Relaxed structures: FeTi2S4

Films of FeTi2S4 were cut with (001) or (110) faces. Each has the bulk's composition, and bare surfaces. The in-plane lattice was held at the bulk's, and all atoms relaxed.

The (110) surface of FeTi2S4 (C2/m), 9.5 Å film, relaxed in LDA (GPAW) (doubtful):
21
Lattice="5.6135 -0.0002 0 -2.7389 5.6461 0 0 0 21.7297" pbc="T T F"
S -1.934 4.976 6.481
S 1.659 2.301 7.045
Ti -0.061 3.822 7.211
Fe 0.104 0.971 7.821
S 1.001 5.602 8.076
Ti 2.751 4.01 8.495
S -0.949 2.635 8.923
S 0.883 0.267 9.659
Ti 0.08 4.609 10.118
S 1.869 3.045 10.468
Fe 0 1.921 10.865
S 3.744 0.798 11.262
Ti 2.795 4.88 11.612
S -0.883 3.576 12.07
S 0.949 1.208 12.807
Ti 0.124 5.479 13.234
S 1.874 3.887 13.654
Fe -0.104 2.872 13.909
Ti 0.061 0.021 14.519
S 3.954 1.542 14.685
S -0.805 4.513 15.249
